Relaxed structures: Ta2Nb2SSe7

In a sheet of Ta2Nb2SSe7, every S atom was replaced by O or Te. Each began in the structure of Ta2Nb2SSe7, and the atoms and the in-plane lattice relaxed within its symmetry.

A sheet of Ta2Nb2SSe7, relaxed in PBEsol (VASP):
12
Lattice="6.8297 0 0 -3.4149 5.9172 0 0 0 16.3875" pbc="T T F"
Se 1.702 0.997 6.513
Se 5.128 0.997 6.513
Se 0 3.932 6.517
S 3.415 3.934 6.71
Nb 3.415 0 8.18
Ta 1.729 2.972 8.185
Ta 5.101 2.972 8.185
Nb 3.415 5.894 8.187
Se 0 1.978 9.842
Se 3.415 1.975 9.864
Se -1.703 4.926 9.869
Se 1.703 4.926 9.869

A sheet of Ta2Nb2OSe7, unstable to distortion according to a learned potential, relaxed in PBEsol (VASP):
12
Lattice="6.7357 0 0 -3.3679 5.8345 0 0 0 16.3077" pbc="T T F"
Se 1.67 0.997 6.404
Se 5.066 0.997 6.404
Se 0 3.867 6.408
O 3.368 3.85 7.228
Nb 3.368 0.002 8.093
Ta 1.748 2.96 8.085
Ta 4.987 2.96 8.085
Nb 3.368 5.773 8.088
Se 0 1.942 9.7
Se 3.368 1.94 9.831
Se -1.678 4.859 9.831
Se 1.678 4.859 9.831

A sheet of Ta2Nb2TeSe7, relaxed in PBEsol (VASP):
12
Lattice="6.9055 0 0 -3.4528 5.9783 0 0 0 16.4402" pbc="T T F"
Te 3.453 3.983 6.339
Se 1.738 0.999 6.596
Se 5.167 0.999 6.596
Se 0 3.988 6.602
Nb 0 0.028 8.254
Nb 3.453 0 8.26
Ta -1.699 2.973 8.261
Ta 1.699 2.973 8.261
Se 0 1.999 9.926
Se 3.453 2.006 9.896
Se -1.732 4.971 9.9
Se 1.732 4.971 9.9
